Computed properties of Rh3CoRu4 (P2/m)

Rh3CoRu4 was built from Rh3Co5 (P2/m; itself made from Co by substitution) by replacing 80% of the Co by Ru in an ordered pattern.

VASP relaxed the cell in r2SCAN, with PBE PAW potentials (Co, Ru_pv, Rh_pv), a 450 eV cutoff, Gaussian smearing of 0.1 eV. A copy was also relaxed with PBEsol (VASP) and the machine-learned potential SevenNet-0.

Computing times, on virtual CPUs of a shared Intel Xeon server
Method | k-points | One run
r2SCAN (VASP) | 9×14×5 | not given
PBEsol (VASP) | 9×14×5 | not given
SevenNet-0 | n/a | under 1 s on 1 CPU
PBEsol+DMFT (w2dynamics) | 14×8×4 | 16 min on 16 CPUs
One run is the wall time to compute the 8-atom cell from scratch, at fixed geometry with those k-points, plus any analysis of its bands, orbitals and charges, which differs between methods. DMFT's k-points and times are for primitive cells, which can have fewer atoms, and one run covers its bands and all the iterations of its loop.

r2SCAN tends to overstate a metal's moments. The density of states is a broadened average over interpolated bands, and can be 20% or more from the value at the Fermi level itself. The spins were started parallel, and another order may lie lower.

The crystal is monoclinic (P2/m). Its primitive cell in POSCAR format:
Rh3CoRu4
1.0
4.6121 0 -0.0085
0 2.6683 0
-1.5531 0 8.7002
Co Ru Rh
1 4 3
Direct
0 0 0
0.7534 0.5 0.7542
0.5 0 0.5
0.2466 0.5 0.2458
0.5 0.5 0
0.2532 0 0.7524
0 0.5 0.5
0.7468 0 0.2476

At 0 K, SevenNet-0 finds it unstable, with imaginary vibration in a supercell of 64 atoms (down to 61i cm⁻¹). In r2SCAN it is unstable against its elements.

Property | r2SCAN | PBEsol | SevenNet-0
Formation energy (eV/atom) | 0.110 | 0.093 | 0.071
Spin moment per atom (μB) | 0.29 | 0.08 | n/a
Volume per atom (Å³) | 13.38 | 13.03 | 13.69
Bulk modulus (GPa) | n/a | n/a | 261
Density of states within 0.4 eV of E_F (states/eV per atom) | 1.12 | 1.18 | n/a

It has no band gap in r2SCAN, and the states at the Fermi level are mainly Ru d and Rh d. Dynamical mean-field theory (PBEsol+DMFT in w2dynamics; U = 7.3 eV and J = 0.88 eV on Co d; U = 4.5 eV and J = 0.67 eV on Rh d; U = 4.7 eV and J = 0.62 eV on Ru d) describes the paramagnet at 600 K. Such results depend on U and J. The paramagnet is a Fermi liquid. It has a mass enhancement of 1.4 and no large unscreened d moment.